Crystal record: Y3CoO6 (Cmc21)

The starting structure is that of Sm3GaO6 (Cmc21), with Ga replaced by Co, and Sm replaced by Y.

VASP relaxed the atoms and the lattice in PBE+U, with PBE PAW potentials (O, Co, Y_sv), a 520 eV cutoff, Gaussian smearing of 0.05 eV, U = 3.32 eV on Co d and 3×3×4 k-points along the computed cell's own vectors. r2SCAN was run once at that geometry, with no U, from the same starting spins. The spins are collinear and spin–orbit coupling is left out, so no moment has an orbital part. An atom's moment is the part within a sphere round it, so the atoms' moments needn't add up to the cell's. In a test, such moments on V to Ni lay typically 0.2 to 0.4 μB from measured ordered moments. In a test, a search of spin orders like the one below ended with antiparallel spins for three in four known antiferromagnets, and with parallel ones for seven in eight ferromagnets.

Computing times, on virtual CPUs of a shared Intel Xeon server
Method | k-points | Work | Runs | Total CPU time
PBE+U (VASP) | 3×3×4 | 1 cell of 20 atoms, relaxed | 10 | 1.8 h
r2SCAN (VASP) | 3×3×4 | 1 cell of 20 atoms, fixed geometry | 1 | 27 min
A total includes any relaxation, mostly from another method's geometry, and further runs for band edges, spin states, other properties or references, whose cells and meshes can differ.

The PBE+U formation energy is against the pure elements, each relaxed by the same method but with no U on Co. It includes the fitted corrections of Wang et al. (2021) that the Materials Project uses: −0.687 eV for each O and −1.638 eV for each Co. In a test on known compounds, such values lay typically 0.05 eV per atom from measured enthalpies, and over 0.18 in one case of ten. It doesn't show whether the crystal is stable against other compounds.

Property | Method and value
Net spin moment of the 20-atom cell | PBE+U gives 8.00 μB, r2SCAN gives 7.99 μB
Formation energy | PBE+U gives −3.329 eV/atom
Volume | PBE+U gives 13.48 Å³ per atom

In PBE+U the state given has parallel spins, and a gap at the computed k-points. Its spins started with sizes of 4 μB on Co. The crystal was first relaxed from a start with parallel spins, and one other pattern of signs was then tried at that geometry. The first state is the one given. The other had antiparallel spins that cancel, and lay 4 meV per atom of Co above it. So small a difference leaves the true order open. The relaxation kept the symmetry of the atoms and their starting spins. Any distortions of under 0.02 Å were then averaged out.

The crystal is orthorhombic (Cmc21). Its 20-atom cell in POSCAR format:
Y3CoO6
1.0
4.4506 -5.5714 0
4.4506 5.5714 0
0 0 5.4344
O Co Y
12 2 6
Direct
0.2151 0.7849 0.1631
0.7849 0.2151 0.6631
0.0424 0.9576 0.6637
0.9576 0.0424 0.1637
0.3562 0.3226 0.6912
0.6438 0.6774 0.1912
0.6774 0.6438 0.6912
0.3226 0.3562 0.1912
0.893 0.4203 0.1805
0.107 0.5797 0.6805
0.5797 0.107 0.1805
0.4203 0.893 0.6805
0.1863 0.8137 0.4948
0.8137 0.1863 0.9948
0.3978 0.6022 0.9145
0.6022 0.3978 0.4145
0.3054 0.0883 0.9645
0.6946 0.9117 0.4645
0.9117 0.6946 0.9645
0.0883 0.3054 0.4645

Spin moments in μB, in the same order of atoms:
PBE+U: 0.20 0.20 0.24 0.24 0.01 0.01 0.01 0.01 0.16 0.16 0.16 0.16 2.98 2.98 0.01 0.01 0.02 0.02 0.02 0.02
r2SCAN: 0.22 0.22 0.26 0.26 0.01 0.01 0.01 0.01 0.18 0.18 0.18 0.18 2.92 2.92 0.00 0.00 0.02 0.02 0.02 0.02